In2GaBBi2Sb2 (Pmm2)

In2GaBBi2Sb2 was built from In2GaBSb4 (Pmm2; itself made from InGaSb2 by substitution) by replacing 50% of the Sb by P in an ordered pattern, then replacing P by Bi.

Structure relaxed by r2SCAN in our DFT code. Relaxed separately: PBEsol (our DFT code), the machine-learned potential PET-OMAD-S and the hybrid HISS (our DFT code).

Computing times, on virtual CPUs of a shared Intel Xeon server
Method | k-points | One run
r2SCAN (our DFT code) | 10×5×6 | 6.1 min on 1 CPU
PBEsol (our DFT code) | 10×5×6 | 2.8 min on 1 CPU
LAK (VASP) | 10×5×6 | not given
HSE06 (our DFT code) | 10×5×6 | 95 s on 12 CPUs
HISS (our DFT code) | 10×5×6 | 1.7 min on 12 CPUs
PET-OMAD-S | n/a | under 1 s on 1 CPU
One run is the wall time to compute the 8-atom cell from scratch, at fixed geometry with those k-points, plus any analysis of its bands, orbitals and charges, which differs between methods.

HISS tends to make a metal's bands too wide and its moments too large, so a GGA is often nearer to measurement. HISS is a doubly range-separated hybrid on PBE, with exact exchange only at middle range. The density of states is a broadened average over interpolated bands, and can be 20% or more from the value at the Fermi level itself.

The crystal is orthorhombic (Pmm2). Its primitive cell in POSCAR format:
In2GaBBi2Sb2
1.0
4.4038 0 0
0 8.6735 0
0 0 6.3724
B Ga In Bi Sb
1 1 2 2 2
Direct
0 0.5 0.02
0 0 0.9972
0.5 0.272 0.4918
0.5 0.728 0.4918
0.5 0 0.7449
0.5 0.5 0.8199
0 0.2753 0.2172
0 0.7247 0.2172

Property | r2SCAN | PBEsol | PET-OMAD-S | HISS
Formation energy (eV/atom) | 0.149 | 0.245 | 0.228 | n/a
Volume per atom (Å³) | 30.43 | 29.87 | 29.75 | 29.61
Bulk modulus (GPa) | n/a | 47 | 46 | n/a
Density of states at E_F (states/eV per atom) | 0.08 | 0.14 | n/a | 0.03
Shear modulus (GPa) | n/a | 20 | 18 | n/a
Debye temperature from elasticity (K) | n/a | 185 | 177 | n/a
Highest phonon at Γ (cm⁻¹) | 475 | 485 | 498 | n/a

It has no band gap in r2SCAN. It has none in HSE06 or HISS either. r2SCAN-L in the program VASP has no result, as it failed a test of convergence.

At 0 K, r2SCAN finds no imaginary vibration at the zone centre. In r2SCAN it is unstable against its elements.